Relaxed structures: NbVO5

A uniaxial stress strained NbVO5 along [010]. Positive strain is tensile. Indices refer to the conventional cell of the ordered crystal (Pmn21). The atoms and the rest of the lattice relaxed, so that the only stress is the imposed one.

NbVO5 (Pmn21), -1% uniaxial strain along [010], relaxed in r2SCAN (VASP):
{"group": "Pmn2_1", "cell": {"a": 3.704, "b": 3.965, "c": 12.38}, "sites": [["Nb", "2a", 0, 0.0724, 0.8526], ["O", "2a", 0, 0.0127, 0.0074], ["O", "2a", 0, 0.4998, 0.1504], ["O", "2a", 0, 0.5207, 0.8557], ["O", "2a", 0, 0.9912, 0.6783], ["O", "2a", 0, 0.9957, 0.3093], ["V", "2a", 0, 0.0959, 0.1463]]}

NbVO5 (Pmn21), -1% uniaxial strain along [010], relaxed in PBE (VASP):
{"group": "Pmn2_1", "cell": {"a": 3.724, "b": 4.047, "c": 12.454}, "sites": [["Nb", "2a", 0, 0.0769, 0.8528], ["O", "2a", 0, 0.0112, 0.0072], ["O", "2a", 0, 0.4932, 0.1488], ["O", "2a", 0, 0.5158, 0.8562], ["O", "2a", 0, 0.9921, 0.6788], ["O", "2a", 0, 0.996, 0.3102], ["V", "2a", 0, 0.0968, 0.146]]}

NbVO5 (Pmn21), -2% uniaxial strain along [010], relaxed in r2SCAN (VASP):
{"group": "Pmn2_1", "cell": {"a": 3.708, "b": 3.925, "c": 12.409}, "sites": [["Nb", "2a", 0, 0.0668, 0.8524], ["O", "2a", 0, 0.0125, 0.0074], ["O", "2a", 0, 0.5021, 0.1506], ["O", "2a", 0, 0.5211, 0.8562], ["O", "2a", 0, 0.9916, 0.6783], ["O", "2a", 0, 0.9958, 0.3091], ["V", "2a", 0, 0.0936, 0.1459]]}

NbVO5 (Pmn21), -2% uniaxial strain along [010], relaxed in PBE (VASP):
{"group": "Pmn2_1", "cell": {"a": 3.728, "b": 4.006, "c": 12.482}, "sites": [["Nb", "2a", 0, 0.0727, 0.8526], ["O", "2a", 0, 0.0112, 0.0072], ["O", "2a", 0, 0.4954, 0.1491], ["O", "2a", 0, 0.5173, 0.8565], ["O", "2a", 0, 0.993, 0.6789], ["O", "2a", 0, 0.9957, 0.3101], ["V", "2a", 0, 0.0944, 0.1457]]}

NbVO5 (Pmn21), -3% uniaxial strain along [010], relaxed in r2SCAN (VASP):
{"group": "Pmn2_1", "cell": {"a": 3.713, "b": 3.885, "c": 12.441}, "sites": [["Nb", "2a", 0, 0.0609, 0.852], ["O", "2a", 0, 0.012, 0.0073], ["O", "2a", 0, 0.5032, 0.1508], ["O", "2a", 0, 0.5214, 0.8572], ["O", "2a", 0, 0.993, 0.6785], ["O", "2a", 0, 0.9954, 0.309], ["V", "2a", 0, 0.0899, 0.1453]]}

NbVO5 (Pmn21), -3% uniaxial strain along [010], relaxed in PBE (VASP):
{"group": "Pmn2_1", "cell": {"a": 3.732, "b": 3.965, "c": 12.511}, "sites": [["Nb", "2a", 0, 0.068, 0.8524], ["O", "2a", 0, 0.0112, 0.0072], ["O", "2a", 0, 0.4974, 0.1493], ["O", "2a", 0, 0.5186, 0.857], ["O", "2a", 0, 0.9939, 0.6789], ["O", "2a", 0, 0.9954, 0.31], ["V", "2a", 0, 0.0918, 0.1452]]}

NbVO5 (Pmn21), -3% uniaxial strain along [010], other dimensions held, relaxed in r2SCAN (VASP):
{"group": "Pmn2_1", "cell": {"a": 3.701, "b": 3.885, "c": 12.35}, "sites": [["Nb", "2a", 0, 0.0639, 0.8522], ["O", "2a", 0, 0.0117, 0.0073], ["O", "2a", 0, 0.5052, 0.151], ["O", "2a", 0, 0.5237, 0.8567], ["O", "2a", 0, 0.9922, 0.6778], ["O", "2a", 0, 0.9956, 0.3091], ["V", "2a", 0, 0.0921, 0.146]]}

NbVO5 (Pmn21), -3% uniaxial strain along [010], other dimensions held, relaxed in PBE (VASP):
{"group": "Pmn2_1", "cell": {"a": 3.721, "b": 3.965, "c": 12.425}, "sites": [["Nb", "2a", 0, 0.0705, 0.8524], ["O", "2a", 0, 0.0118, 0.0072], ["O", "2a", 0, 0.5007, 0.1495], ["O", "2a", 0, 0.5207, 0.8566], ["O", "2a", 0, 0.9918, 0.6784], ["O", "2a", 0, 0.9958, 0.31], ["V", "2a", 0, 0.0953, 0.1459]]}
